Relaxed structures: Nb2CN

Films of Nb2CN with (11-20) faces were cut to different thicknesses. Each has the bulk's composition, and bare surfaces. Indices refer to the conventional cell of the ordered crystal (R-3m). On the cubic axes of the simpler crystal in which C and N aren't told apart, (11-20) is of the type {110}. The in-plane lattice was held at the bulk's, and all atoms relaxed.

Nb2CN (R-3m), relaxed in PBEsol (Quantum ESPRESSO):
{"group": "R-3m", "cell": {"a": 3.126, "c": 15.346}, "sites": [["C", "3b", 0, 0, 0.5], ["N", "3a", 0, 0, 0], ["Nb", "6c", 0, 0, 0.2442]]}

The (11-20) surface of Nb2CN (R-3m), 4.7 Å film, relaxed in PBEsol (Quantum ESPRESSO):
12
Lattice="5.4243 0 0 -1.8014 5.1058 0 0 0 16.1261" pbc="T T F"
C 2.712 0 6.479
N -0.901 2.553 6.537
Nb 0.862 1.288 6.683
Nb 2.761 3.818 6.683
N 0 0 8.063
Nb 3.595 1.248 8.063
C 1.811 2.553 8.063
Nb 0.028 3.858 8.063
Nb 0.862 1.288 9.443
Nb 2.761 3.818 9.443
C 2.712 0 9.647
N -0.901 2.553 9.589

The (11-20) surface of Nb2CN (R-3m), 6.3 Å film, relaxed in PBEsol (Quantum ESPRESSO):
16
Lattice="5.4243 0 0 -1.8014 5.1058 0 0 0 17.6892" pbc="T T F"
C 2.712 0 6.476
N -0.901 2.553 6.523
Nb 0.839 1.293 6.707
Nb 2.784 3.813 6.707
N 0 0 8.046
Nb 3.56 1.262 7.955
Nb 0.063 3.844 7.955
C 1.811 2.553 8.053
C 2.712 0 9.637
N -0.901 2.553 9.643
Nb 0.963 1.291 9.735
Nb 2.659 3.815 9.735
Nb 3.685 1.26 10.983
Nb -0.062 3.846 10.983
N 0 0 11.166
C 1.811 2.553 11.213

The (11-20) surface of Nb2CN (R-3m), 7.8 Å film, relaxed in PBEsol (Quantum ESPRESSO):
20
Lattice="5.4243 0 0 -1.8014 5.1058 0 0 0 19.2522" pbc="T T F"
N -0.901 2.553 6.449
C 2.712 0 6.522
Nb 0.793 1.322 6.695
Nb 2.83 3.783 6.695
Nb 3.587 1.263 7.915
Nb 0.035 3.843 7.915
C 1.811 2.553 8.049
N 0 0 8.08
C 2.712 0 9.626
Nb 0.997 1.269 9.626
N -0.901 2.553 9.626
Nb 2.626 3.837 9.626
N 0 0 11.172
C 1.811 2.553 11.203
Nb 3.587 1.263 11.337
Nb 0.035 3.843 11.337
Nb 0.793 1.322 12.558
Nb 2.83 3.783 12.558
C 2.712 0 12.73
N -0.901 2.553 12.803

The (11-20) surface of Nb2CN (R-3m), 9.4 Å film, relaxed in PBEsol (Quantum ESPRESSO):
24
Lattice="5.4243 0 0 -1.8014 5.1058 0 0 0 20.8153" pbc="T T F"
C 2.712 0 6.533
N -0.901 2.553 6.506
Nb 0.816 1.305 6.719
Nb 2.807 3.8 6.719
Nb 3.574 1.255 7.96
C 1.811 2.553 8.021
Nb 0.049 3.851 7.96
N 0 0 8.051
C 2.712 0 9.64
Nb 0.966 1.269 9.599
Nb 2.657 3.837 9.599
N -0.901 2.553 9.706
N 0 0 11.109
Nb 3.557 1.284 11.216
C 1.811 2.553 11.175
Nb 0.066 3.822 11.216
C 2.712 0 12.794
N -0.901 2.553 12.764
Nb 0.95 1.298 12.855
Nb 2.673 3.808 12.855
Nb 3.708 1.248 14.097
Nb -0.085 3.858 14.097
N 0 0 14.31
C 1.811 2.553 14.282
